Crystal record: RbAu3Te2 (P-3m1)

This crystal was built from RbAu3Se2 (P-3m1) by replacing Se by Te.

Method
The geometry is from HSE06 (VASP, 450 eV cutoff) under symmetry constraints. Values from r2SCAN (VASP) and the machine-learned potential PET-MAD-S 1.6+D3(BJ) follow a separate relaxation.

Computing times, on virtual CPUs of a shared AMD EPYC server
Method | k-points | One run
HSE06 (VASP) | 3×3×3 | not given
r2SCAN (VASP) | 5×5×5 | not given
mBEEF (VASP) | 5×5×5 | not given
MS2 (GPAW) | 5×5×5 | 2 min on 4 CPUs
M06-2X (VASP) | 3×3×3 | not given
PET-MAD-S 1.6+D3(BJ) | n/a | under 1 s on 1 CPU
One run is the wall time to compute the 6-atom cell from scratch, at fixed geometry with those k-points, plus any analysis of its bands, orbitals and charges, which differs between methods. Semilocal runs correct the energies, forces and stresses of HSE06 (VASP) for a coarse k-mesh, and a single run's time leaves them out.

A machine-learned potential finds that this structure, once disturbed, distorts and gains at least 7 meV per atom. Relaxed with PBEsol (GPAW) in place of PBEsol (VASP), this cell has proportions that differ by 5%, so its geometry is uncertain. Spin-orbit coupling is left out of the properties listed below, though the crystal holds Te. The HSE06 k-mesh is coarse, which can put its gap about 0.05 eV off.

Properties
Property | HSE06 | r2SCAN | PET-MAD-S 1.6+D3(BJ)
Band gap (eV) | 2.35 | 1.80 | n/a
Formation energy (eV/atom) | −0.458 | −0.422 | −0.343
Volume per atom (Å³) | 36.27 | 34.12 | 32.08
Bulk modulus (GPa) | n/a | n/a | 17

In HSE06 the gap is indirect; the conduction edge is mainly Au p. In GPAW, PBEsol gives a band gap of 1.00 eV (while in VASP it gives 0.88 eV). M06-2X typically makes a semiconductor's gap 2.3 eV too wide. The hybrid M06-2X in the program VASP disagrees on the band gap, giving 4.53 eV. PBEsol+D3(BJ) in the program GPAW disagrees on the band gap, giving 0.66 eV. SCAN in the program VASP has no result, as it relaxes the crystal to another structure.

Stability
At 0 K, PBEsol in the program VASP finds a vibration that is very soft or unstable, though PBEsol in the program GPAW finds no imaginary vibration at the zone centre.

Structure
The crystal is trigonal (P-3m1). Its primitive cell in POSCAR format:
RbAu3Te2
1.0
6.4042 0 0
-3.2021 5.5462 0
0 0 6.1269
Te Rb Au
2 1 3
Direct
0.3333 0.6667 0.1985
0.6667 0.3333 0.8015
0 0 0
0.5 0 0.5
0 0.5 0.5
0.5 0.5 0.5